Relaxed structures: PtPd

In PtPd, every Pd atom was replaced by Cu, Rh or Cd. Each began in the structure of PtPd, and the atoms and the lattice relaxed within its symmetry.

PtPd (P4/mmm), relaxed in OFR2 (VASP):
{"group": "P4/mmm", "cell": {"a": 2.759, "c": 3.896}, "sites": [["Pd", "1a", 0, 0, 0], ["Pt", "1d", 0.5, 0.5, 0.5]]}

PtPd (P4/mmm), relaxed in TPSS (VASP):
{"group": "P4/mmm", "cell": {"a": 2.772, "c": 3.921}, "sites": [["Pd", "1a", 0, 0, 0], ["Pt", "1d", 0.5, 0.5, 0.5]]}

PtPd (P4/mmm), relaxed in HSE06 (our DFT code):
{"group": "P4/mmm", "cell": {"a": 2.783, "c": 3.853}, "sites": [["Pd", "1a", 0, 0, 0], ["Pt", "1d", 0.5, 0.5, 0.5]]}

PtCu (P4/mmm), relaxed in r2SCAN (our DFT code):
{"group": "P4/mmm", "cell": {"a": 2.752, "c": 3.558}, "sites": [["Cu", "1a", 0, 0, 0], ["Pt", "1d", 0.5, 0.5, 0.5]]}

PtCu (P4/mmm), relaxed in OFR2 (VASP):
{"group": "P4/mmm", "cell": {"a": 2.739, "c": 3.553}, "sites": [["Cu", "1a", 0, 0, 0], ["Pt", "1d", 0.5, 0.5, 0.5]]}

PtCu (P4/mmm), relaxed in HSE06 (our DFT code):
{"group": "P4/mmm", "cell": {"a": 2.749, "c": 3.6}, "sites": [["Cu", "1a", 0, 0, 0], ["Pt", "1d", 0.5, 0.5, 0.5]]}

PtRh (P4/mmm), relaxed in LDA (GPAW):
{"group": "P4/mmm", "cell": {"a": 2.706, "c": 3.826}, "sites": [["Pt", "1d", 0.5, 0.5, 0.5], ["Rh", "1a", 0, 0, 0]]}

PtRh (P4/mmm), relaxed in HSE06 (our DFT code):
{"group": "P4/mmm", "cell": {"a": 2.731, "c": 3.832}, "sites": [["Pt", "1d", 0.5, 0.5, 0.5], ["Rh", "1a", 0, 0, 0]]}

PtCd (P4/mmm), relaxed in OFR2 (VASP):
{"group": "P4/mmm", "cell": {"a": 2.956, "c": 3.851}, "sites": [["Cd", "1a", 0, 0, 0], ["Pt", "1d", 0.5, 0.5, 0.5]]}

PtCd (P4/mmm), relaxed in TPSS (VASP):
{"group": "P4/mmm", "cell": {"a": 2.974, "c": 3.869}, "sites": [["Cd", "1a", 0, 0, 0], ["Pt", "1d", 0.5, 0.5, 0.5]]}

PtCd (P4/mmm), relaxed in HSE06 (our DFT code):
{"group": "P4/mmm", "cell": {"a": 2.99, "c": 3.815}, "sites": [["Cd", "1a", 0, 0, 0], ["Pt", "1d", 0.5, 0.5, 0.5]]}

PtCu (P4/mmm), held on the lattice of PtPd, relaxed in r2SCAN (our DFT code):
{"group": "P4/mmm", "cell": {"a": 2.77, "c": 3.925}, "sites": [["Cu", "1a", 0, 0, 0], ["Pt", "1d", 0.5, 0.5, 0.5]]}

PtCu (P4/mmm), held on the lattice of PtPd, relaxed in PBEsol (our DFT code):
{"group": "P4/mmm", "cell": {"a": 2.755, "c": 3.885}, "sites": [["Cu", "1a", 0, 0, 0], ["Pt", "1d", 0.5, 0.5, 0.5]]}

PtCu (P4/mmm), held on the lattice of PtPd, relaxed in LDA (GPAW):
{"group": "P4/mmm", "cell": {"a": 2.732, "c": 3.862}, "sites": [["Cu", "1a", 0, 0, 0], ["Pt", "1d", 0.5, 0.5, 0.5]]}

PtCu (P4/mmm), held on the lattice of PtPd, relaxed in OFR2 (VASP):
{"group": "P4/mmm", "cell": {"a": 2.759, "c": 3.896}, "sites": [["Cu", "1a", 0, 0, 0], ["Pt", "1d", 0.5, 0.5, 0.5]]}

PtCu (P4/mmm), held on the lattice of PtPd, relaxed in HSE06 (our DFT code):
{"group": "P4/mmm", "cell": {"a": 2.783, "c": 3.853}, "sites": [["Cu", "1a", 0, 0, 0], ["Pt", "1d", 0.5, 0.5, 0.5]]}
